Relaxed structures: Mo4S5Se3

Biaxial strain was applied to Mo4S5Se3 in the (001) plane. Positive strain is tensile. Indices refer to the conventional cell of the ordered crystal (Pm). On the hexagonal axes of the simpler crystal in which S and Se aren't told apart, (001) is of the type {0001}. The atoms and the rest of the lattice relaxed, so that the only stress is the imposed one.

Mo4S5Se3 (Pm), -1.6% biaxial strain in the (001) plane, relaxed in PBE+D3(BJ) (VASP):
{"group": "Pm", "cell": {"a": 5.44, "b": 3.145, "c": 12.438, "beta": 90.5}, "sites": [["Mo", "1a", 0.3422, 0, 0.2485], ["Mo", "1a", 0.6604, 0, 0.7539], ["Mo", "1b", 0.1643, 0.5, 0.7538], ["Mo", "1b", 0.8333, 0.5, 0.2488], ["S", "1a", 0.3268, 0, 0.6281], ["S", "1a", 0.3316, 0, 0.8802], ["S", "1a", 0.6692, 0, 0.1221], ["S", "1a", 0.6734, 0, 0.3749], ["S", "1b", 0.8313, 0.5, 0.8785], ["Se", "1b", 0.1676, 0.5, 0.1104], ["Se", "1b", 0.1742, 0.5, 0.3869], ["Se", "1b", 0.8256, 0.5, 0.614]]}

Mo4S5Se3 (Pm), -0.8% biaxial strain in the (001) plane, relaxed in PBE+D3(BJ) (VASP):
{"group": "Pm", "cell": {"a": 5.485, "b": 3.171, "c": 12.4, "beta": 90.49}, "sites": [["Mo", "1a", 0.3425, 0, 0.2485], ["Mo", "1a", 0.6603, 0, 0.7539], ["Mo", "1b", 0.1646, 0.5, 0.7537], ["Mo", "1b", 0.8328, 0.5, 0.2488], ["S", "1a", 0.327, 0, 0.6283], ["S", "1a", 0.3316, 0, 0.8799], ["S", "1a", 0.6692, 0, 0.1224], ["S", "1a", 0.6733, 0, 0.3748], ["S", "1b", 0.8313, 0.5, 0.878], ["Se", "1b", 0.1676, 0.5, 0.1109], ["Se", "1b", 0.1739, 0.5, 0.3865], ["Se", "1b", 0.8259, 0.5, 0.6143]]}

Mo4S5Se3 (Pm), +0.8% biaxial strain in the (001) plane, relaxed in PBE+D3(BJ) (VASP):
{"group": "Pm", "cell": {"a": 5.573, "b": 3.222, "c": 12.325, "beta": 90.49}, "sites": [["Mo", "1a", 0.3432, 0, 0.2486], ["Mo", "1a", 0.66, 0, 0.7538], ["Mo", "1b", 0.1652, 0.5, 0.7537], ["Mo", "1b", 0.8318, 0.5, 0.2488], ["S", "1a", 0.3272, 0, 0.6288], ["S", "1a", 0.3315, 0, 0.8794], ["S", "1a", 0.6692, 0, 0.1228], ["S", "1a", 0.6732, 0, 0.3743], ["S", "1b", 0.8315, 0.5, 0.8772], ["Se", "1b", 0.1675, 0.5, 0.1118], ["Se", "1b", 0.1736, 0.5, 0.3856], ["Se", "1b", 0.8261, 0.5, 0.615]]}

Mo4S5Se3 (Pm), +1.6% biaxial strain in the (001) plane, relaxed in PBE+D3(BJ) (VASP):
{"group": "Pm", "cell": {"a": 5.617, "b": 3.248, "c": 12.288, "beta": 90.49}, "sites": [["Mo", "1a", 0.3435, 0, 0.2486], ["Mo", "1a", 0.6599, 0, 0.7538], ["Mo", "1b", 0.1655, 0.5, 0.7536], ["Mo", "1b", 0.8313, 0.5, 0.2489], ["S", "1a", 0.3274, 0, 0.629], ["S", "1a", 0.3315, 0, 0.8791], ["S", "1a", 0.6691, 0, 0.1231], ["S", "1a", 0.6731, 0, 0.3742], ["S", "1b", 0.8317, 0.5, 0.8768], ["Se", "1b", 0.1674, 0.5, 0.1123], ["Se", "1b", 0.1734, 0.5, 0.3852], ["Se", "1b", 0.8262, 0.5, 0.6154]]}

Mo4S5Se3 (Pm), +1.6% biaxial strain in the (001) plane, other dimensions held, relaxed in PBE+D3(BJ) (VASP):
{"group": "Pm", "cell": {"a": 5.617, "b": 3.248, "c": 12.362, "beta": 90.49}, "sites": [["Mo", "1a", 0.3435, 0, 0.2486], ["Mo", "1a", 0.6599, 0, 0.7538], ["Mo", "1b", 0.1655, 0.5, 0.7536], ["Mo", "1b", 0.8313, 0.5, 0.2489], ["S", "1a", 0.3273, 0, 0.6297], ["S", "1a", 0.3316, 0, 0.8785], ["S", "1a", 0.6691, 0, 0.1238], ["S", "1a", 0.6731, 0, 0.3735], ["S", "1b", 0.8317, 0.5, 0.8761], ["Se", "1b", 0.1674, 0.5, 0.113], ["Se", "1b", 0.1734, 0.5, 0.3845], ["Se", "1b", 0.8262, 0.5, 0.6161]]}
